Relaxed structures: Al2B2N3Sb

Hydrostatic pressure was applied to Al2B2N3Sb. The atoms and the lattice relaxed at each pressure.

Al2B2N3Sb (Amm2), unstable to distortion according to a learned potential, relaxed in PBE (VASP):
{"group": "Amm2", "cell": {"a": 2.928, "b": 7.746, "c": 10.254}, "sites": [["Al", "4d", 0, 0.2183, 0.2607], ["B", "2b", 0.5, 0, 0.1124], ["B", "2b", 0.5, 0, 0.4165], ["N", "2a", 0, 0, 0.1192], ["N", "4e", 0.5, 0.1681, 0.3583], ["Sb", "2a", 0, 0, 0.6138]]}

Al2B2N3Sb (Amm2), at 4 GPa, relaxed in PBE (VASP):
{"group": "Amm2", "cell": {"a": 2.908, "b": 7.617, "c": 9.966}, "sites": [["Al", "4d", 0, 0.2168, 0.2606], ["B", "2b", 0.5, 0, 0.1037], ["B", "2b", 0.5, 0, 0.4219], ["N", "2a", 0, 0, 0.114], ["N", "4e", 0.5, 0.1707, 0.3616], ["Sb", "2a", 0, 0, 0.6161]]}

Al2B2N3Sb (Amm2), at 8 GPa, relaxed in PBE (VASP):
{"group": "Amm2", "cell": {"a": 2.892, "b": 7.532, "c": 9.703}, "sites": [["Al", "4d", 0, 0.2142, 0.2604], ["B", "2b", 0.5, 0, 0.0941], ["B", "2b", 0.5, 0, 0.4266], ["N", "2a", 0, 0, 0.1094], ["N", "4e", 0.5, 0.1725, 0.3647], ["Sb", "2a", 0, 0, 0.6197]]}

Al2B2N3Sb (Amm2), at 16 GPa, relaxed in PBE (VASP):
{"group": "Amm2", "cell": {"a": 2.857, "b": 8.047, "c": 7.73}, "sites": [["Al", "4d", 0, 0.1848, 0.2468], ["B", "2b", 0.5, 0, 0.4609], ["B", "2b", 0.5, 0, 0.9878], ["N", "2a", 0, 0, 0.08], ["N", "4e", 0.5, 0.1625, 0.3865], ["Sb", "2a", 0, 0, 0.7048]]}
